Relaxed structures: Ge2TeS3

A uniaxial stress strained Ge2TeS3 along [010]. Positive strain is tensile. Indices refer to the conventional cell of the ordered crystal (C2). The atoms and the rest of the lattice relaxed, so that the only stress is the imposed one.

Ge2TeS3 (C2), relaxed in HSE06 (VASP):
{"group": "C2", "cell": {"a": 10.757, "b": 5.787, "c": 6.161, "beta": 119.97}, "sites": [["Ge", "4c", 0.1273, 0.8686, 0.8848], ["S", "2a", 0, 0.6481, 0], ["S", "4c", 0.2468, 0.1163, 0.2021], ["Te", "2b", 0, 0.1321, 0.5]]}

Ge2TeS3 (C2), relaxed in AM05 (VASP):
{"group": "C2", "cell": {"a": 10.767, "b": 5.81, "c": 6.187, "beta": 120.23}, "sites": [["Ge", "4c", 0.1268, 0.8695, 0.8835], ["S", "2a", 0, 0.6458, 0], ["S", "4c", 0.2486, 0.114, 0.2068], ["Te", "2b", 0, 0.1373, 0.5]]}

Ge2TeS3 (C2), relaxed in revTPSS (VASP):
{"group": "C2", "cell": {"a": 10.671, "b": 5.582, "c": 5.837, "beta": 119.31}, "sites": [["Ge", "4c", 0.1273, 0.1163, 0.3866], ["S", "2b", 0, 0.8731, 0.5], ["S", "4c", 0.2459, 0.3699, 0.7247], ["Te", "2a", 0, 0.4044, 0]]}

Ge2TeS3 (C2), -1% uniaxial strain along [010], relaxed in HSE06 (VASP):
{"group": "C2", "cell": {"a": 10.801, "b": 5.731, "c": 6.135, "beta": 119.62}, "sites": [["Ge", "4c", 0.1271, 0.8685, 0.8847], ["S", "2a", 0, 0.6453, 0], ["S", "4c", 0.2464, 0.1164, 0.2033], ["Te", "2b", 0, 0.1348, 0.5]]}

Ge2TeS3 (C2), -1% uniaxial strain along [010], relaxed in PBEsol (GPAW):
{"group": "C2", "cell": {"a": 10.787, "b": 5.591, "c": 5.925, "beta": 118.9}, "sites": [["Ge", "4c", 0.1268, 0.1183, 0.3838], ["S", "2b", 0, 0.8784, 0.5], ["S", "4c", 0.2473, 0.3653, 0.7214], ["Te", "2a", 0, 0.4043, 0]]}

Ge2TeS3 (C2), -1% uniaxial strain along [010], relaxed in r2SCAN (VASP):
{"group": "C2", "cell": {"a": 10.79, "b": 5.719, "c": 6.105, "beta": 119.6}, "sites": [["Ge", "4c", 0.127, 0.118, 0.3849], ["S", "2b", 0, 0.8909, 0.5], ["S", "4c", 0.2458, 0.3675, 0.7063], ["Te", "2a", 0, 0.3881, 0]]}

Ge2TeS3 (C2), -1% uniaxial strain along [010], relaxed in revTPSS (VASP):
{"group": "C2", "cell": {"a": 10.754, "b": 5.523, "c": 5.787, "beta": 118.73}, "sites": [["Ge", "4c", 0.1274, 0.1162, 0.3867], ["S", "2b", 0, 0.8704, 0.5], ["S", "4c", 0.2458, 0.3699, 0.7269], ["Te", "2a", 0, 0.4074, 0]]}

Ge2TeS3 (C2), -0.5% uniaxial strain along [010], relaxed in HSE06 (VASP):
{"group": "C2", "cell": {"a": 10.778, "b": 5.759, "c": 6.149, "beta": 119.8}, "sites": [["Ge", "4c", 0.1272, 0.8686, 0.8847], ["S", "2a", 0, 0.6468, 0], ["S", "4c", 0.2466, 0.1163, 0.2026], ["Te", "2b", 0, 0.1335, 0.5]]}

Ge2TeS3 (C2), -0.5% uniaxial strain along [010], relaxed in PBEsol (GPAW):
{"group": "C2", "cell": {"a": 10.758, "b": 5.619, "c": 5.943, "beta": 119.12}, "sites": [["Ge", "4c", 0.1269, 0.1184, 0.3838], ["S", "2b", 0, 0.8799, 0.5], ["S", "4c", 0.2475, 0.3652, 0.7206], ["Te", "2a", 0, 0.4028, 0]]}

Ge2TeS3 (C2), -0.5% uniaxial strain along [010], relaxed in r2SCAN (VASP):
{"group": "C2", "cell": {"a": 10.764, "b": 5.748, "c": 6.119, "beta": 119.79}, "sites": [["Ge", "4c", 0.1271, 0.8681, 0.8849], ["S", "2a", 0, 0.6423, 0], ["S", "4c", 0.246, 0.1174, 0.2057], ["Te", "2b", 0, 0.1367, 0.5]]}

Ge2TeS3 (C2), -0.5% uniaxial strain along [010], relaxed in revTPSS (VASP):
{"group": "C2", "cell": {"a": 10.714, "b": 5.551, "c": 5.81, "beta": 119.0}, "sites": [["Ge", "4c", 0.1274, 0.1163, 0.3866], ["S", "2b", 0, 0.8717, 0.5], ["S", "4c", 0.2458, 0.3699, 0.7258], ["Te", "2a", 0, 0.406, 0]]}

Ge2TeS3 (C2), +0.5% uniaxial strain along [010], relaxed in HSE06 (VASP):
{"group": "C2", "cell": {"a": 10.734, "b": 5.817, "c": 6.173, "beta": 120.15}, "sites": [["Ge", "4c", 0.1274, 0.8687, 0.885], ["S", "2a", 0, 0.6496, 0], ["S", "4c", 0.247, 0.1162, 0.2015], ["Te", "2b", 0, 0.1307, 0.5]]}

Ge2TeS3 (C2), +0.5% uniaxial strain along [010], relaxed in PBEsol (GPAW):
{"group": "C2", "cell": {"a": 10.701, "b": 5.676, "c": 5.977, "beta": 119.56}, "sites": [["Ge", "4c", 0.127, 0.1185, 0.3839], ["S", "2b", 0, 0.8829, 0.5], ["S", "4c", 0.2479, 0.365, 0.7192], ["Te", "2a", 0, 0.4, 0]]}

Ge2TeS3 (C2), +0.5% uniaxial strain along [010], relaxed in r2SCAN (VASP):
{"group": "C2", "cell": {"a": 10.714, "b": 5.806, "c": 6.146, "beta": 120.17}, "sites": [["Ge", "4c", 0.1273, 0.8682, 0.885], ["S", "2a", 0, 0.6452, 0], ["S", "4c", 0.2463, 0.1171, 0.2045], ["Te", "2b", 0, 0.1341, 0.5]]}

Ge2TeS3 (C2), +0.5% uniaxial strain along [010], relaxed in revTPSS (VASP):
{"group": "C2", "cell": {"a": 10.637, "b": 5.607, "c": 5.855, "beta": 119.55}, "sites": [["Ge", "4c", 0.1274, 0.1164, 0.3867], ["S", "2b", 0, 0.8742, 0.5], ["S", "4c", 0.246, 0.37, 0.7239], ["Te", "2a", 0, 0.4031, 0]]}

Ge2TeS3 (C2), +1% uniaxial strain along [010], relaxed in HSE06 (VASP):
{"group": "C2", "cell": {"a": 10.713, "b": 5.846, "c": 6.185, "beta": 120.32}, "sites": [["Ge", "4c", 0.1276, 0.8687, 0.8851], ["S", "2a", 0, 0.6509, 0], ["S", "4c", 0.2472, 0.1161, 0.2009], ["Te", "2b", 0, 0.1293, 0.5]]}

Ge2TeS3 (C2), +1% uniaxial strain along [010], relaxed in PBEsol (GPAW):
{"group": "C2", "cell": {"a": 10.673, "b": 5.704, "c": 5.994, "beta": 119.77}, "sites": [["Ge", "4c", 0.1271, 0.1186, 0.3839], ["S", "2b", 0, 0.8844, 0.5], ["S", "4c", 0.2481, 0.3649, 0.7185], ["Te", "2a", 0, 0.3986, 0]]}

Ge2TeS3 (C2), +1% uniaxial strain along [010], relaxed in r2SCAN (VASP):
{"group": "C2", "cell": {"a": 10.69, "b": 5.834, "c": 6.158, "beta": 120.36}, "sites": [["Ge", "4c", 0.1275, 0.8683, 0.8851], ["S", "2a", 0, 0.6466, 0], ["S", "4c", 0.2465, 0.117, 0.2039], ["Te", "2b", 0, 0.1328, 0.5]]}

Ge2TeS3 (C2), +1% uniaxial strain along [010], relaxed in AM05 (VASP):
{"group": "C2", "cell": {"a": 10.727, "b": 5.868, "c": 6.212, "beta": 120.56}, "sites": [["Ge", "4c", 0.127, 0.8696, 0.8837], ["S", "2a", 0, 0.6487, 0], ["S", "4c", 0.2489, 0.1139, 0.2056], ["Te", "2b", 0, 0.1344, 0.5]]}

Ge2TeS3 (C2), +1% uniaxial strain along [010], relaxed in revTPSS (VASP):
{"group": "C2", "cell": {"a": 10.601, "b": 5.635, "c": 5.876, "beta": 119.82}, "sites": [["Ge", "4c", 0.1274, 0.1164, 0.3867], ["S", "2b", 0, 0.8755, 0.5], ["S", "4c", 0.2461, 0.37, 0.723], ["Te", "2a", 0, 0.4017, 0]]}

Ge2TeS3 (C2), +1% uniaxial strain along [010], other dimensions held, relaxed in HSE06 (VASP):
{"group": "C2", "cell": {"a": 10.755, "b": 5.846, "c": 6.162, "beta": 119.98}, "sites": [["Ge", "4c", 0.1279, 0.8688, 0.8852], ["S", "2a", 0, 0.6515, 0], ["S", "4c", 0.2473, 0.1158, 0.2013], ["Te", "2b", 0, 0.1293, 0.5]]}

Ge2TeS3 (C2), +1% uniaxial strain along [010], other dimensions held, relaxed in PBEsol (GPAW):
{"group": "C2", "cell": {"a": 10.729, "b": 5.704, "c": 5.961, "beta": 119.35}, "sites": [["Ge", "4c", 0.1275, 0.1188, 0.3841], ["S", "2b", 0, 0.8852, 0.5], ["S", "4c", 0.2485, 0.3643, 0.7194], ["Te", "2a", 0, 0.3988, 0]]}

Ge2TeS3 (C2), +1% uniaxial strain along [010], other dimensions held, relaxed in r2SCAN (VASP):
{"group": "C2", "cell": {"a": 10.739, "b": 5.834, "c": 6.132, "beta": 119.98}, "sites": [["Ge", "4c", 0.1278, 0.8685, 0.8853], ["S", "2a", 0, 0.6474, 0], ["S", "4c", 0.2468, 0.1165, 0.2045], ["Te", "2b", 0, 0.1328, 0.5]]}

Ge2TeS3 (C2), +1% uniaxial strain along [010], other dimensions held, relaxed in revTPSS (VASP):
{"group": "C2", "cell": {"a": 10.679, "b": 5.635, "c": 5.833, "beta": 119.25}, "sites": [["Ge", "4c", 0.1279, 0.1166, 0.3868], ["S", "2b", 0, 0.8766, 0.5], ["S", "4c", 0.2465, 0.3691, 0.7242], ["Te", "2a", 0, 0.402, 0]]}
